Relaxed structures: WMoSi4

The outermost plane of Mo on both faces of a (100) film of WMoSi4 was replaced by V, Nb or Ta. The film has 24 atoms in its cell. They relaxed, at the in-plane lattice that an earlier step gave it.

A (100) film of WMoSi4, about 9 Å thick ({110} on the underlying tetragonal axes), relaxed in PBE:
24
Lattice="4.5584 0 0 0 7.8703 0 0 0 19.8375" pbc="T T F"
Si 0 1.272 6.477
Si 2.279 2.67 6.48
Si 2.279 5.2 6.48
Si 0 6.598 6.477
Mo 2.279 0 6.609
W 0 3.935 6.612
W 0 0 8.793
Si 2.279 1.307 8.761
Si 0 2.633 8.765
Mo 2.279 3.935 8.805
Si 0 5.238 8.765
Si 2.279 6.564 8.761
Mo 2.279 0 11.033
W 0 3.935 11.044
Si 0 1.302 11.073
Si 2.279 2.629 11.077
Si 2.279 5.242 11.077
Si 0 6.568 11.073
W 0 0 13.225
Mo 2.279 3.935 13.229
Si 2.279 1.265 13.358
Si 0 2.663 13.36
Si 0 5.207 13.36
Si 2.279 6.605 13.358

A (100) film of WMoSi4, about 9 Å thick ({110} on the underlying tetragonal axes), with V for the outermost Mo, spin-polarized, relaxed in PBE:
24
Lattice="4.5584 0 0 0 7.8703 0 0 0 19.8836" pbc="T T F"
Si 0 1.253 6.49
Si 2.279 2.638 6.541
Si 2.279 5.232 6.541
Si 0 6.617 6.49
V 2.279 0 6.623
W 0 3.935 6.636
W 0 0 8.802
Si 2.279 1.299 8.783
Si 0 2.635 8.786
Mo 2.279 3.935 8.828
Si 0 5.235 8.786
Si 2.279 6.571 8.783
Mo 2.279 0 11.055
Si 0 1.3 11.098
Si 2.279 2.636 11.101
W 0 3.935 11.082
Si 2.279 5.235 11.101
Si 0 6.571 11.098
W 0 0 13.248
Si 2.279 1.297 13.343
V 2.279 3.935 13.261
Si 2.279 6.573 13.343
Si 0 2.682 13.394
Si 0 5.188 13.394

A (100) film of WMoSi4, about 9 Å thick ({110} on the underlying tetragonal axes), with Nb for the outermost Mo, relaxed in PBE:
24
Lattice="4.5584 0 0 0 7.8703 0 0 0 19.8836" pbc="T T F"
Nb 2.279 0 6.434
Si 0 1.335 6.491
Si 2.279 2.704 6.548
Si 2.279 5.166 6.548
Si 0 6.535 6.491
W 0 3.935 6.683
Si 2.279 1.303 8.747
Si 2.279 6.567 8.747
W 0 0 8.77
Si 0 2.638 8.82
Si 0 5.232 8.82
Mo 2.279 3.935 8.872
Mo 2.279 0 11.012
Si 0 1.297 11.063
Si 2.279 2.632 11.136
W 0 3.935 11.113
Si 2.279 5.238 11.136
Si 0 6.573 11.063
W 0 0 13.201
Si 2.279 1.231 13.336
Si 2.279 6.64 13.336
Si 0 2.6 13.392
Si 0 5.27 13.392
Nb 2.279 3.935 13.45

A (100) film of WMoSi4, about 9 Å thick ({110} on the underlying tetragonal axes), with Ta for the outermost Mo, relaxed in PBE:
24
Lattice="4.5584 0 0 0 7.8703 0 0 0 19.8836" pbc="T T F"
Ta 2.279 0 6.459
Si 0 1.333 6.463
Si 2.279 2.703 6.534
Si 2.279 5.167 6.534
Si 0 6.537 6.463
W 0 3.935 6.689
W 0 0 8.768
Si 2.279 1.307 8.754
Si 0 2.636 8.819
Si 0 5.234 8.819
Si 2.279 6.563 8.754
Mo 2.279 3.935 8.873
Mo 2.279 0 11.011
Si 0 1.299 11.064
Si 2.279 2.628 11.129
W 0 3.935 11.116
Si 2.279 5.242 11.129
Si 0 6.571 11.064
W 0 0 13.195
Si 2.279 1.232 13.35
Si 0 2.602 13.421
Ta 2.279 3.935 13.424
Si 0 5.268 13.421
Si 2.279 6.638 13.35
